Relaxed structures: Al4SbP3

In Al4SbP3, one Sb atom in 4 was replaced by Si or Sn. All runs used one cell of 32 atoms, in which the atoms and the lattice relaxed.

Si substituting for Sb in Al4SbP3 (P-43m), 1 in 4, relaxed in PBEsol (VASP):
{"group": "I-43m", "cell": {"a": 11.227}, "sites": [["Al", "8c", 0.1231, 0.1231, 0.8769], ["Al", "24g", 0.1325, 0.3669, 0.6331], ["P", "24g", 0.0004, 0.2483, 0.7517], ["Sb", "6b", 0, 0, 0.5], ["Si", "2a", 0, 0, 0]]}

Sn substituting for Sb in Al4SbP3 (P-43m), 1 in 4, relaxed in PBEsol (VASP):
{"group": "I-43m", "cell": {"a": 11.288}, "sites": [["Al", "8c", 0.1312, 0.1312, 0.8688], ["Al", "24g", 0.1317, 0.1317, 0.3678], ["P", "24g", 0.0001, 0.2505, 0.2505], ["Sb", "6b", 0, 0, 0.5], ["Sn", "2a", 0, 0, 0]]}
